Relaxed structures: Sn2GeSi3N8

One point defect at a time was put into Sn2GeSi3N8: N vacancy (site 1 of 8); Si-on-Sn antisite (site 2 of 2). The perfect cell has 28 atoms. Its lattice was held, and the atoms relaxed.

Sn2GeSi3N8 (Pm), relaxed in PBEsol (GPAW):
{"group": "Pm", "cell": {"a": 7.933, "b": 3.103, "c": 7.978, "beta": 117.19}, "sites": [["Ge", "1a", 0.2613, 0, 0.4335], ["N", "1a", 0.0109, 0, 0.263], ["N", "1a", 0.2701, 0, 0.0009], ["N", "1a", 0.328, 0, 0.6859], ["N", "1a", 0.7017, 0, 0.6801], ["N", "1b", 0.0156, 0.5, 0.6861], ["N", "1b", 0.3578, 0.5, 0.3901], ["N", "1b", 0.6331, 0.5, 0.9473], ["N", "1b", 0.6826, 0.5, 0.3543], ["Si", "1a", 0.1506, 0, 0.7581], ["Si", "1a", 0.5763, 0, 0.8177], ["Si", "1b", 0.7615, 0.5, 0.5991], ["Sn", "1b", 0.405, 0.5, 0.1606], ["Sn", "1b", 0.8456, 0.5, 0.2233]]}

A neutral N vacancy (site 1 of 8) in Sn2GeSi3N8 (Pm), 28-atom cell, spin-polarized, relaxed in PBEsol (GPAW):
27
Lattice="0 -6.2051 0 7.9751 0 0.2084 -3.8082 3.1025 6.9597" pbc="T T T"
Sn 5.641 -4.619 1.271
Sn 5.641 -1.586 1.271
Si 2.378 -4.647 1.752
Si 2.378 -1.559 1.752
N 1.538 0 2.008
N 1.506 -3.103 2.141
N 3.987 -4.652 2.421
N 3.987 -1.554 2.421
N -0.831 -4.659 2.498
N -0.831 -1.547 2.498
Si -0.007 0 2.821
Si -0.078 -3.103 2.953
Sn 4.288 -1.514 4.435
Sn 4.288 1.514 4.435
N 2.248 -1.501 4.624
N 2.248 1.501 4.624
N -0.116 -3.103 4.734
N -2.511 0 4.881
Ge 1.228 0 5.213
Ge 1.639 -3.103 5.314
N 5.092 -3.103 5.344
Si -1.362 -3.103 5.964
Si -1.222 0 6.044
N -1.23 -1.562 6.924
N -1.23 1.562 6.924
N 2.076 0 6.974
N 2.047 -3.103 7.086

A neutral Si-on-Sn antisite (site 2 of 2) in Sn2GeSi3N8 (Pm), 28-atom cell, relaxed in PBEsol (GPAW):
28
Lattice="0 -6.2051 0 7.9751 0 0.2084 -3.8082 3.1025 6.9597" pbc="T T T"
N 5.659 -6.032 0.267
N 5.659 -3.276 0.267
Si 5.571 -4.654 1.306
Sn 5.6 -1.551 1.262
Si 2.368 -4.654 1.655
Si 2.317 -1.551 1.723
N 1.477 -3.135 2.134
N 1.477 0.033 2.134
N 4.066 -4.654 2.237
N -1.055 -4.654 2.372
N 3.933 -1.551 2.376
N -0.894 -1.551 2.489
Si -0.14 -3.125 2.921
Si -0.14 0.023 2.921
Sn 4.428 1.551 4.242
Sn 4.395 -1.551 4.342
N -0.028 -3.145 4.693
N 2.411 -1.551 4.684
N -0.028 0.042 4.693
N 2.506 1.551 4.9
N 5.218 -3.118 5.217
N 5.218 0.016 5.217
Ge 1.693 -3.078 5.379
Ge 1.693 -0.024 5.379
Si -1.291 -3.112 5.907
Si -1.291 0.01 5.907
N -1.253 -1.551 6.84
N -1.235 1.551 6.891
